Relaxed structures: Ba2As

One point defect at a time was put into Ba2As: Ba vacancy (9-fold site); Ba vacancy (10-fold site). The perfect cell has 24 atoms. Its lattice was held, and the atoms relaxed.

A neutral Ba vacancy (9-fold site) in Ba2As (Pnma), 24-atom cell, relaxed in r2SCAN:
23
Lattice="-8.1814 5.0196 0 8.1814 5.0196 0 0 -5.0196 -10.7996" pbc="T T T"
Ba -3.246 1.255 -10.173
Ba 5.27 1.255 -9.733
As 2.06 1.255 -9.649
Ba -0.198 -1.079 -9.051
Ba -0.198 3.588 -9.051
As -6.363 1.255 -8.994
Ba -4.336 3.472 -7.161
Ba 3.846 4.058 -7.161
As -1.868 1.255 -7.077
As 5.658 1.255 -6.505
Ba 1.347 1.255 -6.334
Ba 0.726 6.275 -5.895
Ba -1.482 -0.898 -4.357
Ba -1.482 3.408 -4.357
As 1.881 3.635 -4.209
As -6.301 3.895 -4.209
Ba 4.253 1.255 -3.618
Ba 0.338 6.275 -1.896
Ba 0.509 1.255 -1.637
Ba -4.877 3.336 -1.318
Ba 3.305 4.193 -1.318
As 6.504 3.694 -1.135
As -1.678 3.835 -1.135

A neutral Ba vacancy (9-fold site) in Ba2As (Pnma), 24-atom cell, relaxed in PBEsol:
23
Lattice="-8.1601 4.8644 0 8.1601 4.8644 0 0 -4.8644 -10.4993" pbc="T T T"
Ba -3.079 1.216 -9.836
Ba 5.291 1.216 -9.49
As 2.086 1.216 -9.298
As -6.212 1.216 -9.029
Ba -0.216 -1.136 -8.71
Ba -0.216 3.568 -8.71
Ba -4.389 3.542 -7.053
Ba 3.771 3.754 -7.053
As -1.995 1.216 -6.818
As 5.98 1.216 -6.302
Ba 1.123 1.216 -6.177
Ba 1.056 6.081 -5.816
Ba -1.561 -0.914 -4.331
Ba -1.561 3.346 -4.331
As 1.851 3.501 -4.015
As -6.309 3.795 -4.015
Ba 4.172 1.216 -3.592
Ba 0.355 6.081 -1.813
Ba 0.469 1.216 -1.614
Ba -4.934 3.409 -1.127
As 6.456 3.618 -1.111
As -1.704 3.678 -1.111
Ba 3.227 3.888 -1.127

A neutral Ba vacancy (10-fold site) in Ba2As (Pnma), 24-atom cell, relaxed in r2SCAN:
23
Lattice="-8.1814 5.0196 0 8.1814 5.0196 0 0 -5.0196 -10.7996" pbc="T T T"
Ba 5.326 1.255 -9.931
As 2.003 1.255 -9.771
As -6.688 1.255 -9.441
Ba -0.513 -0.855 -9.124
Ba -0.513 3.365 -9.124
Ba -4.432 3.407 -7.199
Ba 3.75 4.122 -7.199
As -1.977 1.255 -6.698
As 5.476 1.255 -6.631
Ba 0.636 6.275 -6.409
Ba 1.649 1.255 -6.264
Ba -1 -1.178 -4.615
Ba -1 3.688 -4.615
As -5.949 3.729 -3.962
As 2.232 3.801 -3.962
Ba -3.774 1.255 -3.461
Ba 4.543 1.255 -3.408
Ba 0.385 1.255 -1.861
Ba 0.357 6.275 -1.923
As -1.889 3.682 -1.428
As 6.292 3.847 -1.428
Ba 3.189 3.439 -0.599
Ba -4.992 4.09 -0.599

A neutral Ba vacancy (10-fold site) in Ba2As (Pnma), 24-atom cell, relaxed in PBEsol:
23
Lattice="-8.1601 4.8644 0 8.1601 4.8644 0 0 -4.8644 -10.4993" pbc="T T T"
Ba 5.292 1.216 -9.696
As 1.998 1.216 -9.403
As -6.627 1.216 -9.186
Ba -0.511 -0.853 -8.847
Ba -0.511 3.285 -8.847
Ba -4.408 3.323 -7.041
Ba 3.752 3.973 -7.041
As -1.954 1.216 -6.5
As 5.571 1.216 -6.428
Ba 0.715 6.081 -6.198
Ba 1.579 1.216 -6.087
Ba -1.014 -1.171 -4.46
Ba -1.014 3.604 -4.46
As -5.969 3.616 -3.872
As 2.191 3.68 -3.872
Ba -3.766 1.216 -3.416
Ba 4.508 1.216 -3.32
Ba 0.385 1.216 -1.795
Ba 0.391 6.081 -1.841
As -1.911 3.574 -1.375
As 6.25 3.723 -1.375
Ba 3.159 3.373 -0.634
Ba -5.001 3.924 -0.634
